Relaxed structures: Cd3SeS2

Films of Cd3SeS2 with (110) faces were cut to different thicknesses. Each has the bulk's composition, and bare surfaces. Indices refer to the conventional cell of the ordered crystal (Cmc21). On the hexagonal axes of the simpler crystal in which S and Se aren't told apart, (110) is of the type {11-20}. The in-plane lattice was held at the bulk's, and all atoms relaxed.

The (110) surface of Cd3SeS2 (Cmc21), 6.3 Å film, relaxed in r2SCAN (VASP):
12
Lattice="7.3188 0 0 0 6.875 0 0 0 17.1907" pbc="T T F"
Se 1.413 4.316 6.246
S 5.953 0.903 6.451
Cd 6.465 3.275 6.894
Cd 0.829 6.738 6.883
Cd 4.846 0.131 8.614
S 2.387 0.948 8.591
Cd 2.479 3.568 8.577
S 4.938 4.386 8.599
Cd 6.496 3.3 10.307
Cd 0.86 6.712 10.297
S 1.372 4.34 10.74
Se 5.912 0.878 10.945

The (110) surface of Cd3SeS2 (Cmc21), 6.3 Å film, relaxed in PBEsol (GPAW):
12
Lattice="7.2342 0 0 0 6.8023 0 0 0 17.1907" pbc="T T F"
Se 1.399 4.272 6.27
S 5.881 0.895 6.46
Cd 6.395 3.237 6.933
Cd 0.813 6.666 6.921
Cd 4.803 0.126 8.607
S 2.373 0.941 8.591
Cd 2.437 3.528 8.584
S 4.867 4.342 8.6
Cd 6.427 3.265 10.27
Cd 0.845 6.638 10.258
S 1.359 4.296 10.731
Se 5.841 0.871 10.921

The (110) surface of Cd3SeS2 (Cmc21), 12.6 Å film, relaxed in r2SCAN (VASP):
24
Lattice="7.3188 0 0 0 6.875 0 0 0 23.4729" pbc="T T F"
S 5.998 0.853 6.334
Se 1.367 4.275 6.251
Cd 6.46 3.19 6.961
Cd 0.813 6.678 6.986
Cd 4.816 0.034 8.398
Cd 2.479 3.477 8.501
S 2.421 0.896 8.605
S 4.895 4.34 8.57
Se 6.105 0.915 10.6
S 1.262 4.344 10.616
Cd 1.299 0.033 10.749
Cd 6.134 3.586 10.687
Cd 2.368 3.47 12.724
Cd 4.853 0.149 12.786
S 2.406 0.907 12.857
Se 4.881 4.352 12.873
S 6.091 0.902 14.903
S 1.246 4.334 14.868
Cd 1.188 0.04 14.972
Cd 6.17 3.472 15.074
Cd 2.854 3.24 16.487
Cd 4.527 6.628 16.512
S 4.989 4.291 17.139
Se 2.301 0.837 17.222

The (110) surface of Cd3SeS2 (Cmc21), 12.6 Å film, relaxed in PBEsol (GPAW):
24
Lattice="7.2342 0 0 0 6.8023 0 0 0 23.4729" pbc="T T F"
Se 1.35 4.232 6.31
S 5.928 0.846 6.389
Cd 6.387 3.155 7.035
Cd 0.799 6.608 7.059
Cd 4.77 0.031 8.438
Cd 2.439 3.438 8.544
S 2.402 0.888 8.642
S 4.827 4.295 8.608
Se 6.036 0.906 10.614
S 1.245 4.299 10.633
Cd 6.062 3.549 10.693
Cd 1.287 0.029 10.756
Cd 2.338 3.43 12.717
Cd 4.797 0.148 12.78
S 2.38 0.898 12.839
Se 4.824 4.307 12.859
S 1.223 4.289 14.83
Cd 1.187 0.037 14.928
S 6.033 0.894 14.865
Cd 6.09 3.432 15.035
Cd 2.826 3.206 16.414
Cd 4.473 6.556 16.438
S 4.931 4.247 17.084
Se 2.275 0.831 17.162

The (110) surface of Cd3SeS2 (Cmc21), 18.8 Å film, relaxed in r2SCAN (VASP):
36
Lattice="7.3188 0 0 0 6.875 0 0 0 29.755" pbc="T T F"
Se 1.372 4.247 6.22
S 5.992 0.828 6.315
Cd 6.463 3.167 6.926
Cd 0.814 6.652 6.94
Cd 4.825 0.015 8.392
Cd 2.478 3.459 8.479
S 4.897 4.318 8.533
S 2.424 0.876 8.551
Se 6.097 0.885 10.606
Cd 6.141 3.554 10.639
S 1.264 4.319 10.596
Cd 1.292 0.007 10.679
Cd 2.362 3.456 12.728
Cd 4.855 0.132 12.825
S 2.421 0.9 12.768
Se 4.865 4.343 12.808
Cd 1.181 0.007 14.807
S 1.217 4.329 14.842
S 6.112 0.892 14.913
Cd 6.148 3.445 14.948
Se 2.464 0.906 16.947
Cd 2.474 3.569 16.93
Cd 4.967 0.018 17.027
S 4.908 4.337 16.987
Cd 1.188 0.117 19.116
Cd 6.037 3.445 19.076
Se 1.233 4.323 19.149
S 6.065 0.882 19.159
S 2.433 0.88 21.222
S 4.906 4.313 21.204
Cd 4.851 0.021 21.276
Cd 2.504 3.453 21.363
Cd 6.516 3.214 22.815
Cd 0.867 6.604 22.829
S 1.337 4.265 23.44
Se 5.957 0.81 23.535

The (110) surface of Cd3SeS2 (Cmc21), 18.8 Å film, relaxed in PBEsol (GPAW):
36
Lattice="7.2342 0 0 0 6.8023 0 0 0 29.755" pbc="T T F"
Se 1.356 4.206 6.314
S 5.923 0.823 6.405
Cd 6.39 3.134 7.035
Cd 0.801 6.583 7.048
Cd 4.778 0.013 8.466
S 2.405 0.869 8.626
Cd 2.439 3.419 8.556
S 4.829 4.275 8.607
S 1.25 4.274 10.648
Cd 1.28 0.005 10.724
Se 6.028 0.878 10.654
Cd 6.072 3.518 10.68
Cd 4.798 0.13 12.849
S 2.392 0.888 12.792
Cd 2.335 3.414 12.755
Se 4.81 4.297 12.83
Cd 1.166 0.003 14.807
S 1.204 4.282 14.842
S 6.041 0.881 14.913
Cd 6.079 3.404 14.948
Se 2.434 0.896 16.925
Cd 2.447 3.531 16.906
Cd 4.91 0.013 17
S 4.852 4.29 16.963
Cd 5.965 3.406 19.031
Cd 1.173 0.117 19.075
S 5.995 0.873 19.107
Se 1.217 4.279 19.101
S 2.416 0.874 21.148
S 4.84 4.27 21.129
Cd 4.805 0.018 21.199
Cd 2.467 3.414 21.289
Cd 6.444 3.182 22.707
Cd 0.854 6.535 22.72
Se 5.888 0.805 23.441
S 1.322 4.224 23.35
